Monoclinic Ge2CdZnO4 from first principles

This crystal was modelled from Mg2CdZnO4 (Cm; itself made from ZnO by substitution) by replacing Mg by Ge.

Method
Structure relaxed by PBE in a DFT program. Also run on that structure: the hybrid HSEsol and r2SCAN. Relaxed separately: the machine-learned potential MACE-MPA-0.

Computing times, on virtual CPUs of a shared Intel Xeon (Granite Rapids) server
Method | k-points | One run
PBE | 12×12×8 | 88 s on 4 CPUs
r2SCAN | 12×12×8 | 4.6 min on 2 CPUs
HSEsol | 7×7×4 | 6.4 min on 4 CPUs
MACE-MPA-0 | n/a | under 1 s on 1 CPU
One run is the wall time to compute the 8-atom cell from scratch, at fixed geometry with those k-points, plus any analysis of its bands, orbitals and charges, which differs between methods.

An atom moved by 1.4 Å as the cell relaxed, so its bonds may not be those that it was built with. The cell's proportions changed by 32% as it relaxed. In PBE, the conduction edge lies off the points of symmetry and was only roughly located, which at times puts the electron mass 10% or more off. In PBE, the valence edge lies off the points of symmetry and was only roughly located, which at times puts the hole mass 10% or more off.

Properties
Band gap (eV): PBE gives 1.06, HSEsol gives 1.77, r2SCAN gives 1.25
Formation energy (eV/atom): PBE gives −1.103
Volume per atom (Å³): PBE gives 15.88, MACE-MPA-0 gives 16.06
Bulk modulus (GPa): MACE-MPA-0 gives 19
Harmonic-mean electron mass (m_e): PBE gives 0.967, r2SCAN gives 1.075
Harmonic-mean hole mass (m_e): PBE gives 0.96, r2SCAN gives 0.96

In PBE the gap is indirect; the valence edge is mainly O p and Ge s; the conduction edge is mainly O p and Ge p.

Stability
At 0 K, MACE-MPA-0 finds no imaginary vibration in a supercell of 64 atoms.

Structure
data_Ge2CdZnO4
_symmetry_space_group_name_H-M 'Cm'
_symmetry_Int_Tables_number 8
_cell_length_a 12.505
_cell_length_b 3.204
_cell_length_c 6.685
_cell_angle_alpha 90
_cell_angle_beta 108.41
_cell_angle_gamma 90
loop_
_atom_site_label
_atom_site_fract_x
_atom_site_fract_y
_atom_site_fract_z
O1 0.9049 0 0.6331
O2 0.1573 0 0.4359
O3 0.4231 0 0.0132
O4 0.7956 0 0.1767
Ge1 0.2625 0 0.9802
Ge2 0.4895 0 0.788
Zn1 0.7432 0 0.4448
Cd1 0.9845 0 0.2888

Zn has 4 O at 1.92 to 2.09 Å; Cd has 4 O at 2.07 to 2.38 Å; Ge has 3 O at 1.94 to 2.03 Å.